Relaxed structures: CoNiB2

In CoNiB2, a fraction x of the Ni atoms was replaced by Pt. Every composition used one cell of 8 atoms with 2 of these sites, and the atoms and the lattice relaxed.

CoNiB2 (C2/m), relaxed in r2SCAN (our DFT code):
{"group": "C2/m", "cell": {"a": 7.207, "b": 2.891, "c": 5.953, "beta": 90.08}, "sites": [["B", "4i", 0.0686, 0.5, 0.6278], ["B", "4i", 0.0729, 0.5, 0.1219], ["Co", "4i", 0.1409, 0, 0.8729], ["Ni", "4i", 0.1467, 0, 0.3748]]}

CoNiB2 (C2/m), relaxed in SG4 (VASP):
{"group": "C2/m", "cell": {"a": 7.227, "b": 2.863, "c": 5.958, "beta": 90.11}, "sites": [["B", "4i", 0.0687, 0.5, 0.628], ["B", "4i", 0.073, 0.5, 0.1218], ["Co", "4i", 0.1409, 0, 0.8727], ["Ni", "4i", 0.1467, 0, 0.3753]]}

CoNiB2 (C2/m), relaxed in HSE06 (our DFT code):
{"group": "C2/m", "cell": {"a": 7.181, "b": 2.868, "c": 5.949, "beta": 90.0}, "sites": [["B", "4i", 0.068, 0.5, 0.6275], ["B", "4i", 0.0737, 0.5, 0.1217], ["Co", "4i", 0.141, 0, 0.8746], ["Ni", "4i", 0.1479, 0, 0.3714]]}

CoNiB2 (C2/m), relaxed in HSEsol+SOC (our DFT code):
{"group": "C2/m", "cell": {"a": 7.142, "b": 2.839, "c": 5.924, "beta": 90.0}, "sites": [["B", "4i", 0.0689, 0.5, 0.6276], ["B", "4i", 0.0744, 0.5, 0.1217], ["Co", "4i", 0.141, 0, 0.8745], ["Ni", "4i", 0.1477, 0, 0.3717]]}

Co2NiPtB4 (Cm), relaxed in PBEsol (our DFT code):
{"group": "Cm", "cell": {"a": 7.339, "b": 3.025, "c": 6.084, "beta": 90.17}, "sites": [["B", "2a", 0.0663, 0.5, 0.6402], ["B", "2a", 0.0709, 0.5, 0.108], ["B", "2a", 0.4243, 0, 0.8777], ["B", "2a", 0.4337, 0, 0.3702], ["Co", "2a", 0.1402, 0, 0.8732], ["Co", "2a", 0.3595, 0.5, 0.1145], ["Ni", "2a", 0.3535, 0.5, 0.6409], ["Pt", "2a", 0.1516, 0, 0.3752]]}

Co2NiPtB4 (Cm), relaxed in SG4 (VASP):
{"group": "Cm", "cell": {"a": 7.356, "b": 3.024, "c": 6.066, "beta": 90.15}, "sites": [["B", "2a", 0.0663, 0.5, 0.6399], ["B", "2a", 0.0709, 0.5, 0.1085], ["B", "2a", 0.4246, 0, 0.8778], ["B", "2a", 0.4334, 0, 0.3703], ["Co", "2a", 0.1406, 0, 0.8733], ["Co", "2a", 0.3593, 0.5, 0.1148], ["Ni", "2a", 0.3535, 0.5, 0.6404], ["Pt", "2a", 0.1514, 0, 0.3751]]}

Co2NiPtB4 (Cm), relaxed in HSE06 (our DFT code):
{"group": "Cm", "cell": {"a": 7.337, "b": 3.012, "c": 6.084, "beta": 90.27}, "sites": [["B", "2a", 0.0665, 0.5, 0.6406], ["B", "2a", 0.0712, 0.5, 0.1072], ["B", "2a", 0.4238, 0, 0.8774], ["B", "2a", 0.4337, 0, 0.3723], ["Co", "2a", 0.1417, 0, 0.8757], ["Co", "2a", 0.3588, 0.5, 0.1142], ["Ni", "2a", 0.352, 0.5, 0.6426], ["Pt", "2a", 0.1521, 0, 0.37]]}

Co2NiPtB4 (Cm), relaxed in HSEsol+SOC (our DFT code):
{"group": "Cm", "cell": {"a": 7.295, "b": 2.986, "c": 6.055, "beta": 90.27}, "sites": [["B", "2a", 0.0674, 0.5, 0.6411], ["B", "2a", 0.0721, 0.5, 0.1066], ["B", "2a", 0.4228, 0, 0.8775], ["B", "2a", 0.4333, 0, 0.3718], ["Co", "2a", 0.1416, 0, 0.8756], ["Co", "2a", 0.3588, 0.5, 0.1144], ["Ni", "2a", 0.3523, 0.5, 0.6423], ["Pt", "2a", 0.1518, 0, 0.3706]]}

CoPtB2 (C2/m), unstable to distortion according to a learned potential, relaxed in PBEsol (our DFT code):
{"group": "C2/m", "cell": {"a": 7.421, "b": 3.131, "c": 6.294, "beta": 90.48}, "sites": [["B", "4i", 0.064, 0.5, 0.6445], ["B", "4i", 0.0733, 0.5, 0.1097], ["Co", "4i", 0.14, 0, 0.8849], ["Pt", "4i", 0.1525, 0, 0.3584]]}

CoPtB2 (C2/m), unstable to distortion according to a learned potential, relaxed in SG4 (VASP):
{"group": "C2/m", "cell": {"a": 7.446, "b": 3.132, "c": 6.255, "beta": 90.53}, "sites": [["B", "4i", 0.0635, 0.5, 0.6419], ["B", "4i", 0.0731, 0.5, 0.1103], ["Co", "4i", 0.1399, 0, 0.8847], ["Pt", "4i", 0.1529, 0, 0.3579]]}

CoPtB2 (C2/m), unstable to distortion according to a learned potential, relaxed in HSE06 (our DFT code):
{"group": "C2/m", "cell": {"a": 7.467, "b": 3.103, "c": 6.3, "beta": 91.17}, "sites": [["B", "4i", 0.0621, 0.5, 0.6392], ["B", "4i", 0.0733, 0.5, 0.1104], ["Co", "4i", 0.1388, 0, 0.8854], ["Pt", "4i", 0.1565, 0, 0.3502]]}

CoPtB2 (C2/m), unstable to distortion according to a learned potential, relaxed in HSEsol+SOC (our DFT code):
{"group": "C2/m", "cell": {"a": 7.414, "b": 3.085, "c": 6.26, "beta": 90.75}, "sites": [["B", "4i", 0.064, 0.5, 0.642], ["B", "4i", 0.0746, 0.5, 0.1092], ["Co", "4i", 0.1403, 0, 0.8853], ["Pt", "4i", 0.1542, 0, 0.3537]]}
